Relaxed structures: HfSiO4

Shear strain was applied to HfSiO4 between [110] and [001]. The strain is the decrease of the right angle between them, in hundredths of a radian. Only the atoms relaxed in the strained cells.

HfSiO4 (I41/amd), +1.5% shear strain between [110] and [001], relaxed in PBEsol (VASP):
{"group": "C2/c", "cell": {"a": 5.961, "b": 9.279, "c": 5.477, "beta": 122.11}, "sites": [["Hf", "4e", 0, 0.3748, 0.75], ["O", "8f", 0.0896, 0.2173, 0.0638], ["O", "8f", 0.2253, 0.468, 0.5655], ["Si", "4e", 0, 0.1239, 0.25]]}

HfSiO4 (I41/amd), +3% shear strain between [110] and [001], relaxed in PBEsol (VASP):
{"group": "C2/c", "cell": {"a": 5.962, "b": 9.279, "c": 5.439, "beta": 121.5}, "sites": [["Hf", "4e", 0, 0.3746, 0.75], ["O", "8f", 0.0893, 0.2169, 0.0629], ["O", "8f", 0.2259, 0.4683, 0.5663], ["Si", "4e", 0, 0.1228, 0.25]]}

HfSiO4 (I41/amd), +4.5% shear strain between [110] and [001], relaxed in PBEsol (VASP):
{"group": "C2/c", "cell": {"a": 5.963, "b": 9.279, "c": 5.402, "beta": 120.88}, "sites": [["Hf", "4e", 0, 0.3745, 0.75], ["O", "8f", 0.0889, 0.2165, 0.0619], ["O", "8f", 0.2264, 0.4686, 0.567], ["Si", "4e", 0, 0.1217, 0.25]]}
